Crystal record: Mn2FeC6As6 (P-31m)

Mn2FeC6As6 was built from Mn2FeC6N6 (P-31m) by replacing N by As.

Method
Structure relaxed by PBEsol in our DFT code. Also run on that structure: the hybrid HSE06 (VASP). Relaxed separately: r2SCAN (our DFT code).

Computing times, on virtual CPUs of a shared AMD EPYC server
Method | k-points | One run
PBEsol (our DFT code) | 5×5×4 | 2.6 min on 1 CPU
r2SCAN (our DFT code) | 5×5×4 | 75 s on 1 CPU
HSE06 (VASP) | 3×3×2 | not given
HSE06 (our DFT code) | 5×5×4 | 73 s on 12 CPUs
One run is the wall time to compute the 15-atom cell from scratch, at fixed geometry with those k-points, plus any analysis of its bands, orbitals and charges, which differs between methods.

The formation energy's elemental references include diamond-cubic C and antiferromagnetic fcc Mn. Bulk Mn2FeC6As6 was computed with parallel spins. At its relaxed geometry under PBEsol, one antiparallel start ends about 50 meV per magnetic atom higher, and no other order was tried.

Structure
data_Mn2FeC6As6
_symmetry_space_group_name_H-M 'P-31m'
_symmetry_Int_Tables_number 162
_cell_length_a 7.112
_cell_length_b 7.112
_cell_length_c 6.668
_cell_angle_alpha 90
_cell_angle_beta 90
_cell_angle_gamma 120
loop_
_atom_site_label
_atom_site_fract_x
_atom_site_fract_y
_atom_site_fract_z
C1 0 0.2105 0.3407
As1 0 0.4318 0.2303
Mn1 0.3333 0.6667 0
Fe1 0 0 0.5

Properties
Band gap (eV): PBEsol gives 0.07, HSE06 gives 0.58, r2SCAN gives 0.27
Formation energy (eV/atom): PBEsol gives 1.359, r2SCAN gives 1.155
Spin moment per atom (μB): PBEsol gives 0.67, HSE06 gives 0.67, r2SCAN gives 0.67
Volume per atom (Å³): PBEsol gives 19.47, r2SCAN gives 21.06

The PBEsol gap is so narrow that the bands may be crossed or inverted. GAM in the program VASP disagrees on the volume per atom, giving 23.20 Å³. The machine-learned potential MACE-MPA-0 has no result, as it relaxes the crystal to another structure. PBEsol+DMFT in the program w2dynamics has no result, as its self-consistent loop didn't settle.

Stability
At 0 K, PBEsol finds no imaginary vibration at the zone centre. In PBEsol it is unstable against its elements.